Relaxed structures: SrPd2BiP

Films of SrPd2BiP with (110) faces were cut to different thicknesses. Each has the bulk's composition, and bare surfaces. Indices refer to the conventional cell of the ordered crystal (Fmm2). On the tetragonal axes of the simpler crystal in which Bi and Sr aren't told apart, (110) is of the type {100}. The in-plane lattice was held at the bulk's, and all atoms relaxed.

SrPd2BiP (I4mm), relaxed in PBEsol (VASP):
{"group": "I4mm", "cell": {"a": 4.43, "c": 10.834}, "sites": [["Bi", "2a", 0, 0, 0.6154], ["P", "2a", 0, 0, 0.3548], ["Pd", "4b", 0, 0.5, 0.2692], ["Sr", "2a", 0, 0, 0.9914]]}

The (110) surface of SrPd2BiP (I4mm), 4.4 Å film, relaxed in r2SCAN (VASP):
10
Lattice="10.9881 0 0 0 4.4661 0 0 0 15.2136" pbc="T T F"
Bi 1.254 2.24 5.756
Pd 2.598 0.007 6.437
Sr 5.765 2.24 6.849
P 9.319 2.24 6.835
Pd 8.534 0.007 7.199
Pd 3.04 2.24 8.014
Sr 0.271 0.007 8.365
P 3.825 0.007 8.379
Pd 8.093 2.24 8.777
Bi 6.748 0.007 9.458

The (110) surface of SrPd2BiP (I4mm), 4.4 Å film, relaxed in PBEsol (VASP):
10
Lattice="10.8347 0 0 0 4.4301 0 0 0 15.2136" pbc="T T F"
Bi 1.188 2.222 5.801
Pd 2.545 0.007 6.468
Sr 5.691 2.222 6.8
P 9.231 2.222 6.832
Pd 8.432 0.007 7.186
Pd 3.015 2.222 8.028
Sr 0.274 0.007 8.414
P 3.813 0.007 8.381
Pd 7.962 2.222 8.746
Bi 6.605 0.007 9.413

The (110) surface of SrPd2BiP (I4mm), 6.6 Å film, relaxed in r2SCAN (VASP):
15
Lattice="10.9881 0 0 0 4.4661 0 0 0 17.4271" pbc="T T F"
Bi 1.28 2.242 5.866
P 9.632 2.242 6.59
Sr 5.132 2.242 6.658
Pd 2.589 0.009 6.766
Pd 8.812 0.009 6.778
Sr 0.13 0.009 8.714
P 3.749 0.009 8.714
Bi 6.79 0.009 8.714
Pd 2.782 2.242 8.714
Pd 8.576 2.242 8.714
Pd 8.812 0.009 10.649
Pd 2.589 0.009 10.661
Sr 5.132 2.242 10.769
P 9.632 2.242 10.838
Bi 1.28 2.242 11.561

The (110) surface of SrPd2BiP (I4mm), 6.6 Å film, relaxed in PBEsol (VASP):
15
Lattice="10.8347 0 0 0 4.4301 0 0 0 17.4271" pbc="T T F"
Bi 1.272 2.224 5.903
P 9.47 2.224 6.593
Sr 5.079 2.224 6.653
Pd 2.575 0.009 6.779
Pd 8.666 0.009 6.787
Sr 0.125 0.009 8.714
P 3.731 0.009 8.714
Bi 6.684 0.009 8.714
Pd 2.745 2.224 8.714
Pd 8.433 2.224 8.714
Pd 2.575 0.009 10.648
Pd 8.666 0.009 10.641
Sr 5.079 2.224 10.774
P 9.47 2.224 10.834
Bi 1.272 2.224 11.524

The (110) surface of SrPd2BiP (I4mm), 8.9 Å film, relaxed in r2SCAN (VASP) (doubtful: the cells may differ in a second way, such as a distortion that only some of them made, so their differences needn't come from the stated change):
20
Lattice="10.9881 0 0 0 4.4661 0 0 0 19.6407" pbc="T T F"
Bi 1.435 1.985 5.995
P 9.737 2.052 6.439
Sr 4.991 2.036 6.589
Pd 8.964 4.273 6.601
Pd 2.597 4.203 7.01
Pd 8.43 1.979 8.361
Bi 6.771 4.257 8.411
Pd 2.846 1.953 8.715
Sr 0.018 4.449 8.788
P 3.657 4.199 9.064
P 9.151 2.522 10.576
Pd 8.34 0.302 10.926
Sr 5.512 2.272 10.853
Bi 1.277 2.464 11.229
Pd 2.936 0.277 11.279
Pd 8.092 2.518 12.631
Pd 3.47 2.449 13.04
Sr 10.486 0.22 13.052
P 4.243 0.203 13.202
Bi 6.929 0.27 13.646

The (110) surface of SrPd2BiP (I4mm), 8.9 Å film, relaxed in PBEsol (VASP) (doubtful: the cells may differ in a second way, such as a distortion that only some of them made, so their differences needn't come from the stated change):
20
Lattice="10.8347 0 0 0 4.4301 0 0 0 19.6407" pbc="T T F"
Bi 1.425 1.932 6.015
P 9.56 2.01 6.437
Sr 4.973 1.99 6.608
Pd 8.777 4.213 6.625
Pd 2.606 4.13 7.006
Pd 8.308 1.939 8.39
Bi 6.671 4.197 8.497
Pd 2.807 1.895 8.712
Sr 0.013 4.408 8.748
P 3.615 4.119 9.076
P 9.032 2.548 10.565
Pd 8.225 0.343 10.929
Sr 5.43 2.259 10.893
Bi 1.254 2.471 11.144
Pd 2.891 0.298 11.251
Pd 8.024 2.538 12.635
Sr 10.39 0.247 13.033
Pd 3.359 2.454 13.016
P 4.142 0.227 13.204
Bi 6.843 0.305 13.625
